Orthorhombic Cs2Pb2Cl5F from first principles

Cs2Pb2Cl5F was modelled from CsPbBr3 (Pm-3m) by replacing Br by F, then relaxing it anew from a structure of space group Amm2, then replacing 83.3% of the F by Cl in an ordered pattern.

PBE: plane-wave DFT (VASP), gave the structure
HSE06@PBE: hybrid DFT (GPAW), at the PBE geometry
PET-MAD-S 1.6: machine-learned potential, relaxed for itself
r2SCAN: meta-GGA DFT (GPAW), at the PBE geometry

Computing times, on virtual CPUs of a shared server
Method | k-points | One run
PBE (VASP) | 5×4×4 | not given
r2SCAN (GPAW) | 5×4×4 | 7.4 min on 8 CPUs
HSE06@PBE (GPAW) | 3×2×2 | 2 min on 4 CPUs
PET-MAD-S 1.6 | n/a | under 1 s on 1 CPU
One run is the wall time to compute the 10-atom cell from scratch, at fixed geometry with those k-points, plus any analysis of its bands, orbitals and charges, which differs between methods.

The HSE06@PBE k-mesh misses a band edge, which was reached by a step of 0.56 eV along the PBE bands. Spin-orbit coupling is left out of the properties listed below, though the crystal holds Pb.

The crystal is orthorhombic (Amm2). Its primitive cell in POSCAR format:
Cs2Pb2Cl5F
1.0
5.7836 0 0
0 5.2038 5.6986
0 -5.2038 5.6986
Cl F Cs Pb
5 1 2 2
Direct
0 0.1966 0.7867
0.5 0.4675 0.0202
0.5 0.0202 0.4675
0 0.7046 0.7046
0 0.7867 0.1966
0 0.3054 0.3054
0.5 0.5 0.5
0.5 0.9508 0.9508
0 0.0272 0.469
0 0.469 0.0272

Pb has 5 Cl at 2.88 to 2.95 and 1 F at 2.39 Å.

Property | Method and value
Band gap (eV) | PBE gives 2.53, HSE06@PBE gives 3.30, r2SCAN gives 2.87
Volume per atom (Å³) | PBE gives 34.30, PET-MAD-S 1.6 gives 33.07
Harmonic-mean electron mass (m_e) | PBE gives 0.325
Harmonic-mean hole mass (m_e) | PBE gives 0.31

In PBE the gap is direct in this ordered cell; the valence edge is mainly Cl p and Pb s; the conduction edge is mainly Pb p.

At 0 K, PET-MAD-S 1.6 finds a vibration that is very soft or unstable.